Relaxed structures: NbAuAl

In NbAuAl, every Nb atom was replaced by V, Hf or Ta. Each began in the structure of NbAuAl, and the atoms and the lattice relaxed within its symmetry.

NbAuAl (P63/mmc), relaxed in r2SCAN-L (VASP):
{"group": "P6_3/mmc", "cell": {"a": 4.451, "c": 5.885}, "sites": [["Al", "2d", "1/3", "2/3", 0.75], ["Au", "2c", "1/3", "2/3", 0.25], ["Nb", "2a", 0, 0, 0]]}

NbAuAl (P63/mmc), relaxed in HSE12 (our DFT code):
{"group": "P6_3/mmc", "cell": {"a": 4.424, "c": 5.867}, "sites": [["Al", "2d", "1/3", "2/3", 0.75], ["Au", "2c", "1/3", "2/3", 0.25], ["Nb", "2a", 0, 0, 0]]}

VAuAl (P63/mmc), spin-polarized, not the ground state, relaxed in PBEsol (our DFT code):
{"group": "P6_3/mmc", "cell": {"a": 4.394, "c": 5.403}, "sites": [["Al", "2d", "1/3", "2/3", 0.75], ["Au", "2c", "1/3", "2/3", 0.25], ["V", "2a", 0, 0, 0]]}

VAuAl (P63/mmc), spin-polarized, not the ground state, relaxed in r2SCAN-L (VASP):
{"group": "P6_3/mmc", "cell": {"a": 4.431, "c": 5.629}, "sites": [["Al", "2d", "1/3", "2/3", 0.75], ["Au", "2c", "1/3", "2/3", 0.25], ["V", "2a", 0, 0, 0]]}

VAuAl (P63/mmc), spin-polarized, not the ground state, relaxed in HSE06 (our DFT code):
{"group": "P6_3/mmc", "cell": {"a": 4.431, "c": 5.659}, "sites": [["Al", "2d", "1/3", "2/3", 0.75], ["Au", "2c", "1/3", "2/3", 0.25], ["V", "2a", 0, 0, 0]]}

VAuAl (P63/mmc), spin-polarized, not the ground state, relaxed in HSE12 (our DFT code):
{"group": "P6_3/mmc", "cell": {"a": 4.437, "c": 5.68}, "sites": [["Al", "2d", "1/3", "2/3", 0.75], ["Au", "2c", "1/3", "2/3", 0.25], ["V", "2a", 0, 0, 0]]}

HfAuAl (P63/mmc), unstable to distortion according to a learned potential, relaxed in r2SCAN-L (VASP):
{"group": "P6_3/mmc", "cell": {"a": 4.455, "c": 6.273}, "sites": [["Al", "2d", "1/3", "2/3", 0.75], ["Au", "2c", "1/3", "2/3", 0.25], ["Hf", "2a", 0, 0, 0]]}

HfAuAl (P63/mmc), unstable to distortion according to a learned potential, relaxed in HSE06 (our DFT code):
{"group": "P6_3/mmc", "cell": {"a": 4.404, "c": 6.442}, "sites": [["Al", "2d", "1/3", "2/3", 0.75], ["Au", "2c", "1/3", "2/3", 0.25], ["Hf", "2a", 0, 0, 0]]}

HfAuAl (P63/mmc), unstable to distortion according to a learned potential, relaxed in HSE12 (our DFT code):
{"group": "P6_3/mmc", "cell": {"a": 4.397, "c": 6.449}, "sites": [["Al", "2d", "1/3", "2/3", 0.75], ["Au", "2c", "1/3", "2/3", 0.25], ["Hf", "2a", 0, 0, 0]]}

TaAuAl (P63/mmc), relaxed in PBEsol (our DFT code):
{"group": "P6_3/mmc", "cell": {"a": 4.421, "c": 5.789}, "sites": [["Al", "2d", "1/3", "2/3", 0.75], ["Au", "2c", "1/3", "2/3", 0.25], ["Ta", "2a", 0, 0, 0]]}

TaAuAl (P63/mmc), relaxed in r2SCAN-L (VASP):
{"group": "P6_3/mmc", "cell": {"a": 4.454, "c": 5.827}, "sites": [["Al", "2d", "1/3", "2/3", 0.75], ["Au", "2c", "1/3", "2/3", 0.25], ["Ta", "2a", 0, 0, 0]]}

TaAuAl (P63/mmc), relaxed in HSE06 (our DFT code):
{"group": "P6_3/mmc", "cell": {"a": 4.429, "c": 5.843}, "sites": [["Al", "2d", "1/3", "2/3", 0.75], ["Au", "2c", "1/3", "2/3", 0.25], ["Ta", "2a", 0, 0, 0]]}

TaAuAl (P63/mmc), relaxed in HSE12 (our DFT code):
{"group": "P6_3/mmc", "cell": {"a": 4.424, "c": 5.841}, "sites": [["Al", "2d", "1/3", "2/3", 0.75], ["Au", "2c", "1/3", "2/3", 0.25], ["Ta", "2a", 0, 0, 0]]}

TaAuAl (P63/mmc), relaxed in LDA (SIESTA):
{"group": "P6_3/mmc", "cell": {"a": 4.402, "c": 5.717}, "sites": [["Al", "2d", "1/3", "2/3", 0.75], ["Au", "2c", "1/3", "2/3", 0.25], ["Ta", "2a", 0, 0, 0]]}

HfAuAl (P63/mmc), held on the lattice of NbAuAl, relaxed in r2SCAN (our DFT code):
{"group": "P6_3/mmc", "cell": {"a": 4.438, "c": 5.877}, "sites": [["Al", "2d", "1/3", "2/3", 0.75], ["Au", "2c", "1/3", "2/3", 0.25], ["Hf", "2a", 0, 0, 0]]}

HfAuAl (P63/mmc), held on the lattice of NbAuAl, relaxed in PBEsol (our DFT code):
{"group": "P6_3/mmc", "cell": {"a": 4.418, "c": 5.83}, "sites": [["Al", "2d", "1/3", "2/3", 0.75], ["Au", "2c", "1/3", "2/3", 0.25], ["Hf", "2a", 0, 0, 0]]}

HfAuAl (P63/mmc), held on the lattice of NbAuAl, relaxed in r2SCAN-L (VASP):
{"group": "P6_3/mmc", "cell": {"a": 4.451, "c": 5.884}, "sites": [["Al", "2d", "1/3", "2/3", 0.75], ["Au", "2c", "1/3", "2/3", 0.25], ["Hf", "2a", 0, 0, 0]]}

HfAuAl (P63/mmc), held on the lattice of NbAuAl, relaxed in HSE06 (our DFT code):
{"group": "P6_3/mmc", "cell": {"a": 4.427, "c": 5.874}, "sites": [["Al", "2d", "1/3", "2/3", 0.75], ["Au", "2c", "1/3", "2/3", 0.25], ["Hf", "2a", 0, 0, 0]]}

HfAuAl (P63/mmc), held on the lattice of NbAuAl, relaxed in HSE12 (our DFT code):
{"group": "P6_3/mmc", "cell": {"a": 4.423, "c": 5.869}, "sites": [["Al", "2d", "1/3", "2/3", 0.75], ["Au", "2c", "1/3", "2/3", 0.25], ["Hf", "2a", 0, 0, 0]]}
